Relaxed structures: WMo3S4Te4

One point defect at a time was put into WMo3S4Te4: S vacancy (next to 3 W); Mo vacancy (next to 6 Te); S-on-Te antisite (site 2 of 2). The perfect cell has 48 atoms. Its lattice was held, and the atoms relaxed.

WMo3S4Te4 (P-6m2), relaxed in r2SCAN+rVV10:
{"group": "P-6m2", "cell": {"a": 3.338, "c": 26.748}, "sites": [["Mo", "1b", 0, 0, 0.5], ["Mo", "2h", "1/3", "2/3", 0.2507], ["S", "2h", "1/3", "2/3", 0.0565], ["S", "2h", "1/3", "2/3", 0.4437], ["Te", "2g", 0, 0, 0.1806], ["Te", "2g", 0, 0, 0.3208], ["W", "1a", 0, 0, 0]]}

WMo3S4Te4 (P-6m2), relaxed in rVV10:
{"group": "P-6m2", "cell": {"a": 3.39, "c": 26.778}, "sites": [["Mo", "1b", 0, 0, 0.5], ["Mo", "2h", "1/3", "2/3", 0.2507], ["S", "2h", "1/3", "2/3", 0.0571], ["S", "2h", "1/3", "2/3", 0.4431], ["Te", "2g", 0, 0, 0.1795], ["Te", "2g", 0, 0, 0.322], ["W", "1a", 0, 0, 0]]}

A neutral S vacancy (next to 3 W) in WMo3S4Te4 (P-6m2), 48-atom cell, relaxed in r2SCAN+rVV10:
{"group": "P3m1", "cell": {"a": 6.677, "c": 26.748}, "sites": [["Mo", "1a", 0, 0, 0.2501], ["Mo", "1a", 0, 0, 0.7497], ["Mo", "1b", "1/3", "2/3", 0.4998], ["Mo", "3d", 0.3333, 0.1667, 0.4998], ["Mo", "3d", 0.5002, 0.0004, 0.7497], ["Mo", "3d", 0.5003, 0.0005, 0.2499], ["S", "1a", 0, 0, 0.4434], ["S", "1a", 0, 0, 0.5561], ["S", "1a", 0, 0, 0.946], ["S", "3d", 0, 0.5, 0.4435], ["S", "3d", 0.0023, 0.5011, 0.0565], ["S", "3d", 0.5, 0, 0.5562], ["S", "3d", 0.5024, 0.0049, 0.9439], ["Te", "1b", "1/3", "2/3", 0.1799], ["Te", "1b", "1/3", "2/3", 0.32], ["Te", "1b", "1/3", "2/3", 0.6796], ["Te", "1b", "1/3", "2/3", 0.8198], ["Te", "3d", 0.3328, 0.1664, 0.1798], ["Te", "3d", 0.3331, 0.1666, 0.82], ["Te", "3d", 0.3333, 0.1667, 0.6795], ["Te", "3d", 0.3335, 0.1667, 0.3202], ["W", "1b", "1/3", "2/3", 0.0002], ["W", "3d", 0.3323, 0.1662, 0.0005]]}

A neutral S vacancy (next to 3 W) in WMo3S4Te4 (P-6m2), 48-atom cell, relaxed in rVV10:
{"group": "P3m1", "cell": {"a": 6.779, "c": 26.778}, "sites": [["Mo", "1a", 0, 0, 0.25], ["Mo", "1a", 0, 0, 0.7498], ["Mo", "1b", "1/3", "2/3", 0.4998], ["Mo", "3d", 0.3333, 0.1667, 0.4998], ["Mo", "3d", 0.5002, 0.0005, 0.7498], ["Mo", "3d", 0.5003, 0.0007, 0.2498], ["S", "1a", 0, 0, 0.4428], ["S", "1a", 0, 0, 0.5567], ["S", "1a", 0, 0, 0.9455], ["S", "3d", 0, 0.5, 0.4428], ["S", "3d", 0.0021, 0.501, 0.0573], ["S", "3d", 0.5, 0, 0.5567], ["S", "3d", 0.5022, 0.0044, 0.9434], ["Te", "1b", "1/3", "2/3", 0.1787], ["Te", "1b", "1/3", "2/3", 0.321], ["Te", "1b", "1/3", "2/3", 0.6786], ["Te", "1b", "1/3", "2/3", 0.8211], ["Te", "3d", 0.3327, 0.1663, 0.1784], ["Te", "3d", 0.3331, 0.1665, 0.8212], ["Te", "3d", 0.3333, 0.1667, 0.6784], ["Te", "3d", 0.3335, 0.1667, 0.3213], ["W", "1b", "1/3", "2/3", 0.0004], ["W", "3d", 0.3323, 0.1661, 0.0007]]}

A neutral Mo vacancy (next to 6 Te) in WMo3S4Te4 (P-6m2), 48-atom cell, spin-polarized, relaxed in r2SCAN+rVV10:
{"group": "P3m1", "cell": {"a": 6.677, "c": 26.748}, "sites": [["Mo", "1a", 0, 0, 0.7493], ["Mo", "1b", "1/3", "2/3", 0.5003], ["Mo", "3d", 0, 0.5, 0.7493], ["Mo", "3d", 0.0178, 0.5089, 0.2509], ["Mo", "3d", 0.3333, 0.1666, 0.5003], ["S", "1a", 0, 0, 0.056], ["S", "1a", 0, 0, 0.4441], ["S", "1a", 0, 0, 0.5566], ["S", "1a", 0, 0, 0.943], ["S", "3d", 0.0001, 0.5, 0.943], ["S", "3d", 0.0001, 0.5001, 0.5566], ["S", "3d", 0.5001, 0.0003, 0.056], ["S", "3d", 0.5002, 0.0004, 0.4441], ["Te", "1b", "1/3", "2/3", 0.1782], ["Te", "1b", "1/3", "2/3", 0.3237], ["Te", "1b", "1/3", "2/3", 0.6792], ["Te", "1b", "1/3", "2/3", 0.8194], ["Te", "3d", 0.3192, 0.1596, 0.3188], ["Te", "3d", 0.32, 0.16, 0.1828], ["Te", "3d", 0.3333, "1/6", 0.8194], ["Te", "3d", 0.3333, 0.1667, 0.6792], ["W", "1b", "1/3", "2/3", 0.9996], ["W", "3d", 0.3333, 0.1667, 0.9995]]}

A neutral Mo vacancy (next to 6 Te) in WMo3S4Te4 (P-6m2), 48-atom cell, spin-polarized, relaxed in rVV10:
{"group": "P3m1", "cell": {"a": 6.779, "c": 26.778}, "sites": [["Mo", "1a", 0, 0, 0.7493], ["Mo", "1b", "1/3", "2/3", 0.5004], ["Mo", "3d", 0, 0.5, 0.7493], ["Mo", "3d", 0.0175, 0.5087, 0.2509], ["Mo", "3d", 0.3333, 0.1666, 0.5004], ["S", "1a", 0, 0, 0.0566], ["S", "1a", 0, 0, 0.4437], ["S", "1a", 0, 0, 0.5573], ["S", "1a", 0, 0, 0.9423], ["S", "3d", 0.0001, 0.5, 0.9424], ["S", "3d", 0.0002, 0.5001, 0.5573], ["S", "3d", 0.5002, 0.0003, 0.0566], ["S", "3d", 0.5002, 0.0005, 0.4435], ["Te", "1b", "1/3", "2/3", 0.1769], ["Te", "1b", "1/3", "2/3", 0.325], ["Te", "1b", "1/3", "2/3", 0.678], ["Te", "1b", "1/3", "2/3", 0.8205], ["Te", "3d", 0.3205, 0.1602, 0.32], ["Te", "3d", 0.3211, 0.1606, 0.1816], ["Te", "3d", "1/3", "1/6", 0.8204], ["Te", "3d", 0.3333, 0.1667, 0.678], ["W", "1b", "1/3", "2/3", 0.9995], ["W", "3d", 0.3333, 0.1667, 0.9995]]}

A neutral S-on-Te antisite (site 2 of 2) in WMo3S4Te4 (P-6m2), 48-atom cell, relaxed in r2SCAN+rVV10:
{"group": "P3m1", "cell": {"a": 6.677, "c": 26.748}, "sites": [["Mo", "1a", 0, 0, 0.4997], ["Mo", "1c", "2/3", "1/3", 0.2521], ["Mo", "1c", "2/3", "1/3", 0.7493], ["Mo", "3d", 0.0001, 0.5001, 0.4995], ["Mo", "3d", 0.1625, 0.3251, 0.2521], ["Mo", "3d", 0.1667, 0.3333, 0.7493], ["S", "1a", 0, 0, 0.3071], ["S", "1c", "2/3", "1/3", 0.057], ["S", "1c", "2/3", "1/3", 0.4432], ["S", "1c", "2/3", "1/3", 0.5558], ["S", "1c", "2/3", "1/3", 0.944], ["S", "3d", 0.1662, 0.3325, 0.4431], ["S", "3d", 0.1667, 0.3333, 0.944], ["S", "3d", 0.1667, 0.3335, 0.057], ["S", "3d", 0.1668, 0.3336, 0.5559], ["Te", "1a", 0, 0, 0.1793], ["Te", "1a", 0, 0, 0.6791], ["Te", "1a", 0, 0, 0.8194], ["Te", "3d", 0, 0.5, 0.8194], ["Te", "3d", 0.0006, 0.5003, 0.3221], ["Te", "3d", 0.0011, 0.5006, 0.1825], ["Te", "3d", 0.5, 0, 0.6791], ["W", "1a", 0, 0, 0.0005], ["W", "3d", 0.5, 0, 0.0005]]}

A neutral S-on-Te antisite (site 2 of 2) in WMo3S4Te4 (P-6m2), 48-atom cell, relaxed in rVV10:
{"group": "P3m1", "cell": {"a": 6.779, "c": 26.778}, "sites": [["Mo", "1a", 0, 0, 0.4996], ["Mo", "1c", "2/3", "1/3", 0.2522], ["Mo", "1c", "2/3", "1/3", 0.7492], ["Mo", "3d", 0.0002, 0.5001, 0.4994], ["Mo", "3d", 0.1625, 0.325, 0.2522], ["Mo", "3d", 0.1667, 0.3333, 0.7492], ["S", "1a", 0, 0, 0.3078], ["S", "1c", "2/3", "1/3", 0.0578], ["S", "1c", "2/3", "1/3", 0.4425], ["S", "1c", "2/3", "1/3", 0.5563], ["S", "1c", "2/3", "1/3", 0.9434], ["S", "3d", 0.1662, 0.3324, 0.4424], ["S", "3d", 0.1667, 0.3333, 0.9434], ["S", "3d", 0.1667, 0.3335, 0.0577], ["S", "3d", 0.1668, 0.3336, 0.5564], ["Te", "1a", 0, 0, 0.1782], ["Te", "1a", 0, 0, 0.6779], ["Te", "1a", 0, 0, 0.8205], ["Te", "3d", 0, 0.5, 0.8205], ["Te", "3d", 0.0006, 0.5003, 0.3233], ["Te", "3d", 0.0011, 0.5006, 0.1815], ["Te", "3d", 0.5, 0, 0.6779], ["W", "1a", 0, 0, 0.0006], ["W", "3d", 0.5, 0, 0.0006]]}
